Relaxed structures: TiTaNbN3

Hydrostatic pressure was applied to TiTaNbN3. The atoms and the lattice relaxed at each pressure.

TiTaNbN3 (P3m1), unstable to distortion according to a learned potential, relaxed in LAK (VASP):
{"group": "P3m1", "cell": {"a": 3.084, "c": 7.805}, "sites": [["N", "1a", 0, 0, 0.0196], ["N", "1b", "1/3", "2/3", 0.6529], ["N", "1c", "2/3", "1/3", 0.3264], ["Nb", "1c", "2/3", "1/3", 0.8416], ["Ta", "1a", 0, 0, 0.4918], ["Ti", "1b", "1/3", "2/3", 0.1677]]}

TiTaNbN3 (P3m1), at 3 GPa, relaxed in r2SCAN (VASP):
{"group": "P3m1", "cell": {"a": 3.044, "c": 7.651}, "sites": [["N", "1a", 0, 0, 0.0139], ["N", "1b", "1/3", "2/3", 0.6606], ["N", "1c", "2/3", "1/3", 0.3248], ["Nb", "1c", "2/3", "1/3", 0.841], ["Ta", "1a", 0, 0, 0.4934], ["Ti", "1b", "1/3", "2/3", 0.1663]]}

TiTaNbN3 (P3m1), at 3 GPa, relaxed in PBEsol (VASP):
{"group": "P3m1", "cell": {"a": 3.029, "c": 7.568}, "sites": [["N", "1a", 0, 0, 0.0125], ["N", "1b", "1/3", "2/3", 0.6627], ["N", "1c", "2/3", "1/3", 0.3243], ["Nb", "1c", "2/3", "1/3", 0.8406], ["Ta", "1a", 0, 0, 0.4938], ["Ti", "1b", "1/3", "2/3", 0.1661]]}

TiTaNbN3 (P3m1), at 6 GPa, relaxed in r2SCAN (VASP):
{"group": "P3m1", "cell": {"a": 3.035, "c": 7.63}, "sites": [["N", "1a", 0, 0, 0.014], ["N", "1b", "1/3", "2/3", 0.6609], ["N", "1c", "2/3", "1/3", 0.3244], ["Nb", "1c", "2/3", "1/3", 0.841], ["Ta", "1a", 0, 0, 0.4933], ["Ti", "1b", "1/3", "2/3", 0.1663]]}

TiTaNbN3 (P3m1), at 6 GPa, relaxed in PBEsol (VASP):
{"group": "P3m1", "cell": {"a": 3.02, "c": 7.548}, "sites": [["N", "1a", 0, 0, 0.0127], ["N", "1b", "1/3", "2/3", 0.6629], ["N", "1c", "2/3", "1/3", 0.324], ["Nb", "1c", "2/3", "1/3", 0.8407], ["Ta", "1a", 0, 0, 0.4937], ["Ti", "1b", "1/3", "2/3", 0.1661]]}

TiTaNbN3 (P3m1), at 9 GPa, relaxed in r2SCAN (VASP):
{"group": "P3m1", "cell": {"a": 3.026, "c": 7.611}, "sites": [["N", "1a", 0, 0, 0.0142], ["N", "1b", "1/3", "2/3", 0.6611], ["N", "1c", "2/3", "1/3", 0.3241], ["Nb", "1c", "2/3", "1/3", 0.841], ["Ta", "1a", 0, 0, 0.4932], ["Ti", "1b", "1/3", "2/3", 0.1664]]}

TiTaNbN3 (P3m1), at 9 GPa, relaxed in PBEsol (VASP):
{"group": "P3m1", "cell": {"a": 3.011, "c": 7.529}, "sites": [["N", "1a", 0, 0, 0.0129], ["N", "1b", "1/3", "2/3", 0.663], ["N", "1c", "2/3", "1/3", 0.3237], ["Nb", "1c", "2/3", "1/3", 0.8407], ["Ta", "1a", 0, 0, 0.4936], ["Ti", "1b", "1/3", "2/3", 0.1661]]}

TiTaNbN3 (P3m1), at 9 GPa, relaxed in LAK (VASP):
{"group": "P3m1", "cell": {"a": 3.055, "c": 7.733}, "sites": [["N", "1a", 0, 0, 0.0194], ["N", "1b", "1/3", "2/3", 0.654], ["N", "1c", "2/3", "1/3", 0.3254], ["Nb", "1c", "2/3", "1/3", 0.8414], ["Ta", "1a", 0, 0, 0.4916], ["Ti", "1b", "1/3", "2/3", 0.1683]]}
